Relaxed structures: Pd7Ag6

Films of Pd7Ag6 with (10-11) faces were cut to different thicknesses. Each has the bulk's composition, and bare surfaces. The in-plane lattice was held at the bulk's, and all atoms relaxed.

Pd7Ag6 (R-3m), relaxed in PBEsol:
{"group": "R-3m", "cell": {"a": 5.173, "c": 27.199}, "sites": [["Ag", "6c", 0, 0, 0.1662], ["Ag", "6c", 0, 0, 0.3475], ["Ag", "6c", 0, 0, 0.4508], ["Pd", "3a", 0, 0, 0], ["Pd", "18h", 0.0028, 0.5014, 0.412]]}

The (10-11) surface of Pd7Ag6 (R-3m), 4.4 Å film, relaxed in r2SCAN:
13
Lattice="9.638 -0.0016 0 -1.4158 5.0303 0 0 0 16.9853" pbc="T T F"
Pd 6.324 1.78 6.718
Ag 4.451 3.967 6.837
Ag 7.127 4.72 7.206
Ag 3.923 1.104 7.867
Pd 1.1 1.66 7.884
Pd 0.389 4.188 7.884
Pd 8.223 2.314 8.493
Pd 6.419 0.443 9.102
Pd 5.707 2.97 9.102
Ag 2.885 3.526 9.118
Ag 7.902 4.939 9.78
Ag 2.357 0.663 10.149
Pd 0.483 2.85 10.267

The (10-11) surface of Pd7Ag6 (R-3m), 4.4 Å film, relaxed in PBEsol:
13
Lattice="9.5453 -0.0003 0 -1.4015 4.9794 0 0 0 16.9853" pbc="T T F"
Pd 6.268 1.764 6.743
Ag 4.404 3.926 6.849
Ag 7.059 4.674 7.218
Ag 3.882 1.093 7.875
Pd 1.091 1.642 7.888
Pd 0.386 4.147 7.888
Pd 8.144 2.292 8.493
Pd 6.357 0.437 9.097
Pd 5.651 2.942 9.097
Ag 2.861 3.492 9.11
Ag 7.828 4.89 9.767
Ag 2.339 0.658 10.137
Pd 0.475 2.821 10.243

The (10-11) surface of Pd7Ag6 (R-3m), 8.8 Å film, relaxed in r2SCAN:
26
Lattice="9.638 -0.0016 0 -1.4158 5.0303 0 0 0 21.4055" pbc="T T F"
Pd 6.226 1.752 6.646
Ag 4.386 3.949 6.823
Ag 7.206 4.743 7.354
Pd 1.121 1.662 7.887
Pd 0.407 4.197 7.887
Ag 3.858 1.086 7.964
Pd 8.207 2.31 8.353
Pd 6.398 0.457 9.022
Pd 5.698 2.947 9.022
Ag 2.887 3.527 9.259
Ag 7.643 4.866 10.144
Pd 0.396 2.826 10.175
Ag 2.148 0.605 10.293
Ag 4.66 1.312 11.113
Pd 4.996 4.12 11.231
Ag 7.386 2.079 11.261
Ag 2.505 3.419 12.147
Pd 0.409 1.459 12.383
Pd -0.306 3.999 12.383
Pd 6.823 4.635 13.052
Ag 2.95 0.83 13.441
Pd 5.687 0.255 13.519
Pd 4.985 2.749 13.519
Ag 7.823 2.202 14.052
Ag 1.006 2.998 14.582
Pd 0.582 0.164 14.76

The (10-11) surface of Pd7Ag6 (R-3m), 8.8 Å film, relaxed in PBEsol:
26
Lattice="9.5453 -0.0003 0 -1.4015 4.9794 0 0 0 21.4055" pbc="T T F"
Pd 6.161 1.734 6.684
Ag 4.319 3.902 6.865
Ag 7.133 4.694 7.378
Pd 1.109 1.642 7.923
Pd 0.401 4.156 7.923
Ag 3.82 1.075 8.011
Pd 8.129 2.288 8.369
Pd 6.345 0.455 9.031
Pd 5.65 2.921 9.031
Ag 2.862 3.493 9.285
Ag 7.578 4.82 10.143
Pd 0.381 2.794 10.183
Ag 2.128 0.599 10.314
Ag 4.614 1.299 11.092
Pd 4.96 4.083 11.223
Ag 7.308 2.057 11.263
Ag 2.479 3.385 12.121
Pd 0.398 1.443 12.374
Pd -0.309 3.956 12.374
Pd 6.758 4.589 13.036
Ag 2.923 0.823 13.395
Pd 5.634 0.255 13.482
Pd 4.94 2.721 13.482
Ag 7.754 2.182 14.027
Ag 1.022 2.975 14.541
Pd 0.581 0.164 14.721

The (10-11) surface of Pd7Ag6 (R-3m), 13.3 Å film, relaxed in r2SCAN:
39
Lattice="9.638 -0.0016 0 -1.4158 5.0303 0 0 0 25.8256" pbc="T T F"
Pd 6.231 1.754 6.604
Ag 4.375 3.946 6.786
Ag 7.201 4.741 7.33
Ag 3.842 1.081 7.943
Pd 1.102 1.654 7.874
Pd 0.387 4.194 7.874
Pd 8.193 2.306 8.362
Pd 6.389 0.456 8.974
Pd 5.689 2.943 8.974
Ag 2.863 3.52 9.245
Ag 7.608 4.856 10.138
Pd 0.374 2.82 10.171
Ag 2.094 0.589 10.29
Ag 4.613 1.298 11.039
Pd 4.926 4.101 11.154
Ag 7.348 2.068 11.389
Ag 2.451 3.404 12.2
Pd 0.406 1.478 12.402
Pd -0.298 3.981 12.402
Pd 6.807 4.63 12.913
Pd 5.691 0.251 13.424
Pd 4.986 2.754 13.424
Ag 2.942 0.828 13.626
Ag 7.682 2.162 14.437
Pd 0.467 0.131 14.672
Ag 0.779 2.934 14.787
Ag 3.298 3.643 15.536
Pd 5.018 1.413 15.655
Ag 6.007 4.405 15.688
Ag 2.53 0.712 16.58
Pd -0.296 1.289 16.852
Pd -0.996 3.776 16.852
Pd 6.837 1.924 17.464
Ag 1.55 3.151 17.883
Pd 5.005 0.038 17.951
Pd 4.29 2.578 17.951
Ag 6.414 4.52 18.496
Ag 1.017 0.286 19.039
Pd 8.799 2.477 19.221

The (10-11) surface of Pd7Ag6 (R-3m), 13.3 Å film, relaxed in PBEsol:
39
Lattice="9.5453 -0.0003 0 -1.4015 4.9794 0 0 0 25.8256" pbc="T T F"
Pd 6.159 1.733 6.665
Ag 4.292 3.895 6.854
Ag 7.109 4.688 7.373
Pd 1.077 1.631 7.926
Pd 0.368 4.149 7.926
Ag 3.791 1.067 8.006
Pd 8.103 2.281 8.4
Pd 6.32 0.45 9.007
Pd 5.627 2.912 9.007
Ag 2.825 3.482 9.298
Pd 0.352 2.786 10.196
Ag 7.539 4.809 10.15
Ag 2.072 0.583 10.325
Ag 4.563 1.284 11.056
Pd 4.887 4.062 11.169
Ag 7.266 2.045 11.403
Ag 2.426 3.37 12.205
Pd 0.395 1.461 12.409
Pd -0.302 3.939 12.409
Pd 6.742 4.585 12.913
Pd 5.643 0.252 13.416
Pd 4.946 2.729 13.416
Ag 2.915 0.82 13.621
Ag 7.62 2.145 14.422
Pd 0.455 0.128 14.657
Ag 0.778 2.906 14.77
Ag 3.269 3.607 15.501
Pd 4.989 1.404 15.629
Ag 5.946 4.36 15.675
Ag 2.516 0.708 16.528
Pd -0.286 1.278 16.818
Pd -0.979 3.74 16.818
Pd 6.784 1.909 17.425
Ag 1.55 3.123 17.819
Pd 4.973 0.041 17.899
Pd 4.264 2.559 17.899
Ag 6.375 4.481 18.453
Ag 1.049 0.295 18.972
Pd 8.728 2.457 19.161
